Computed properties of TiNi4Ge5 (P4/mmm)

TiNi4Ge5 was modelled from TiNi4Al5 (P4/mmm) by replacing Al by Ge.

How was it computed?
PBEsol: plane-wave DFT (VASP), gave the structure
PET-OMat-S: machine-learned potential, relaxed for itself

Computing times, on virtual CPUs of a shared Intel Xeon server
Method | k-points | One run
PBEsol (VASP) | 11×11×2 | 86 s on 4 CPUs
mBEEF (VASP) | 11×11×2 | 5 min on 6 CPUs
PET-OMat-S | n/a | under 1 s on 1 CPU
One run is the wall time to compute the 10-atom cell from scratch, at fixed geometry with those k-points, plus any analysis of its bands, orbitals and charges, which differs between methods.

A machine-learned potential finds that this structure, once disturbed, distorts and gains at least 66 meV per atom. The properties listed below are for a state with no moment on Ni. The density of states is a broadened average over interpolated bands, and can be 20% or more from the value at the Fermi level itself.

Where are the atoms?
{"space_group": "P4/mmm (No. 123)", "abc_angstrom": [2.894, 2.894, 15.645], "angles": [90, 90, 90], "sites": [["Ge", "1d", 0.5, 0.5, 0.5], ["Ge", "2h", 0.5, 0.5, 0.1178], ["Ge", "2h", 0.5, 0.5, 0.3097], ["Ti", "1a", 0, 0, 0], ["Ni", "2g", 0, 0, 0.2076], ["Ni", "2g", 0, 0, 0.4062]]}

What is known of its stability?
At 0 K, PET-OMat-S finds it unstable against strain.

What does the calculation predict?
Property | Method and value
Formation energy (eV/atom) | PBEsol gives −0.210, PET-OMat-S gives −0.136
Volume per atom (Å³) | PBEsol gives 13.11, PET-OMat-S gives 13.70
Density of states at E_F (states/eV per atom) | PBEsol gives 0.43

It has no band gap in PBEsol.